Orthorhombic W3ReB4 from first principles

W3ReB4 was derived from W3CrB4 (Imm2) by replacing Cr by Re.

The geometry is from PBEsol (VASP, 520 eV cutoff) under symmetry constraints. Values from the machine-learned potential PET-OMat-S follow a separate relaxation.

Computing times, on virtual CPUs of a shared Intel Xeon server
Method | k-points | One run
PBEsol (VASP) | 12×12×12 | 93 s on 8 CPUs
r2SCAN (VASP) | 12×12×12 | 5 min on 4 CPUs
PET-OMat-S | n/a | under 1 s on 1 CPU
One run is the wall time to compute the 8-atom cell from scratch, at fixed geometry with those k-points, plus any analysis of its bands, orbitals and charges, which differs between methods.

The density of states is a broadened average over interpolated bands, and can be 20% or more from the value at the Fermi level itself.

Method | Formation energy (eV/atom) | Volume per atom (Å³) | Bulk modulus (GPa) | Density of states at E_F (states/eV per atom)
PBEsol | −0.334 | 10.21 | n/a | 0.37
PET-OMat-S | −0.266 | 10.43 | 335 | n/a

It has no band gap in PBEsol, and the states at the Fermi level are mainly W d and Re d.

At 0 K, PET-OMat-S finds it unstable, with imaginary vibration in a supercell of 32 atoms (down to 81i cm⁻¹).

The crystal is orthorhombic (Imm2). Its primitive cell in extended XYZ format, in Å:
8
Lattice="3.1007 0 0 0 0 -3.1219 -1.5504 8.4347 1.5609" pbc="T T T"
B 0 7.734 0
B 0 2.459 0
B 1.55 6.673 0
B 0 3.53 -1.561
Re 1.55 4.165 0
W 0 0.002 0
W 1.55 1.771 -1.561
W 0 6.023 -1.561